Relaxed structures: KTlAu2Te2

One point defect at a time was put into KTlAu2Te2: Au vacancy; Tl vacancy; K interstitial. The perfect cell has 24 atoms. Its lattice was held, and the atoms relaxed.

KTlAu2Te2 (P-3m1), relaxed in PBEsol:
{"group": "P-3m1", "cell": {"a": 4.66, "c": 9.453}, "sites": [["Au", "2d", "1/3", "2/3", 0.2676], ["K", "1a", 0, 0, 0], ["Te", "2d", "1/3", "2/3", 0.7451], ["Tl", "1b", 0, 0, 0.5]]}

A neutral Au vacancy in KTlAu2Te2 (P-3m1), 24-atom cell, relaxed in r2SCAN:
{"group": "P3m1", "cell": {"a": 9.408, "c": 9.658}, "sites": [["Au", "1c", "2/3", "1/3", 0.743], ["Au", "3d", 0.0115, 0.5058, 0.2589], ["Au", "3d", 0.1669, 0.3337, 0.744], ["K", "1b", "1/3", "2/3", 0.0082], ["K", "3d", 0.3331, 0.1666, 0.0046], ["Te", "1a", 0, 0, 0.7495], ["Te", "1c", "2/3", "1/3", 0.2536], ["Te", "3d", 0.1613, 0.3226, 0.2533], ["Te", "3d", 0.5, 0, 0.7482], ["Tl", "1b", "1/3", "2/3", 0.4796], ["Tl", "3d", 0.3288, 0.1644, 0.4905]]}

A neutral Au vacancy in KTlAu2Te2 (P-3m1), 24-atom cell, relaxed in PBEsol:
{"group": "P3m1", "cell": {"a": 9.32, "c": 9.453}, "sites": [["Au", "1c", "2/3", "1/3", 0.7342], ["Au", "3d", 0.0102, 0.5051, 0.2638], ["Au", "3d", 0.1668, 0.3335, 0.737], ["K", "1b", "1/3", "2/3", 0.0092], ["K", "3d", 0.3334, 0.1667, 0.0044], ["Te", "1a", 0, 0, 0.7458], ["Te", "1c", "2/3", "1/3", 0.2588], ["Te", "3d", 0.0001, 0.5001, 0.7439], ["Te", "3d", 0.1608, 0.3217, 0.2584], ["Tl", "1b", "1/3", "2/3", 0.4824], ["Tl", "3d", 0.3294, 0.1647, 0.493]]}

A neutral Tl vacancy in KTlAu2Te2 (P-3m1), 24-atom cell, relaxed in r2SCAN:
{"group": "P-3m1", "cell": {"a": 9.408, "c": 9.658}, "sites": [["Au", "2d", "1/3", "2/3", 0.7447], ["Au", "6i", 0.1667, 0.3333, 0.2588], ["K", "1a", 0, 0, 0], ["K", "3e", 0, 0.5, 0], ["Te", "2d", "1/3", "2/3", 0.2514], ["Te", "6i", 0.1659, 0.3318, 0.7448], ["Tl", "3f", 0, 0.5, 0.5]]}

A neutral Tl vacancy in KTlAu2Te2 (P-3m1), 24-atom cell, relaxed in PBEsol:
{"group": "P-3m1", "cell": {"a": 9.32, "c": 9.453}, "sites": [["Au", "2d", "1/3", "2/3", 0.7387], ["Au", "6i", 0.1668, 0.3335, 0.2642], ["K", "1a", 0, 0, 0], ["K", "3e", 0, 0.5, 0], ["Te", "2d", "1/3", "2/3", 0.255], ["Te", "6i", 0.1658, 0.3316, 0.74], ["Tl", "3f", 0, 0.5, 0.5]]}

A neutral K interstitial in KTlAu2Te2 (P-3m1), 24-atom cell, relaxed in r2SCAN:
{"group": "P3m1", "cell": {"a": 9.408, "c": 9.658}, "sites": [["Au", "1a", 0, 0, 0.7186], ["Au", "1b", "1/3", "2/3", 0.1662], ["Au", "3d", 0.0105, 0.5052, 0.7624], ["Au", "3d", 0.3432, 0.1716, 0.2519], ["K", "1b", "1/3", "2/3", 0.4901], ["K", "1c", "2/3", "1/3", 0.0074], ["K", "3d", 0.1522, 0.3045, 0.9994], ["Te", "1a", 0, 0, 0.2436], ["Te", "1b", "1/3", "2/3", 0.8308], ["Te", "3d", 0.0065, 0.5033, 0.2469], ["Te", "3d", 0.342, 0.171, 0.7521], ["Tl", "1c", "2/3", "1/3", 0.4955], ["Tl", "3d", 0.134, 0.2681, 0.5033]]}

A neutral K interstitial in KTlAu2Te2 (P-3m1), 24-atom cell, relaxed in PBEsol:
{"group": "P3m1", "cell": {"a": 9.32, "c": 9.453}, "sites": [["Au", "1a", 0, 0, 0.7287], ["Au", "1b", "1/3", "2/3", 0.1441], ["Au", "3d", 0.0108, 0.5054, 0.7617], ["Au", "3d", 0.3449, 0.1724, 0.2587], ["K", "1b", "1/3", "2/3", 0.4909], ["K", "1c", "2/3", "1/3", 0.0098], ["K", "3d", 0.1494, 0.2987, 0.9987], ["Te", "1a", 0, 0, 0.2458], ["Te", "1b", "1/3", "2/3", 0.8384], ["Te", "3d", 0.0108, 0.5054, 0.2531], ["Te", "3d", 0.3421, 0.1711, 0.7442], ["Tl", "1c", "2/3", "1/3", 0.4889], ["Tl", "3d", 0.1345, 0.269, 0.5014]]}
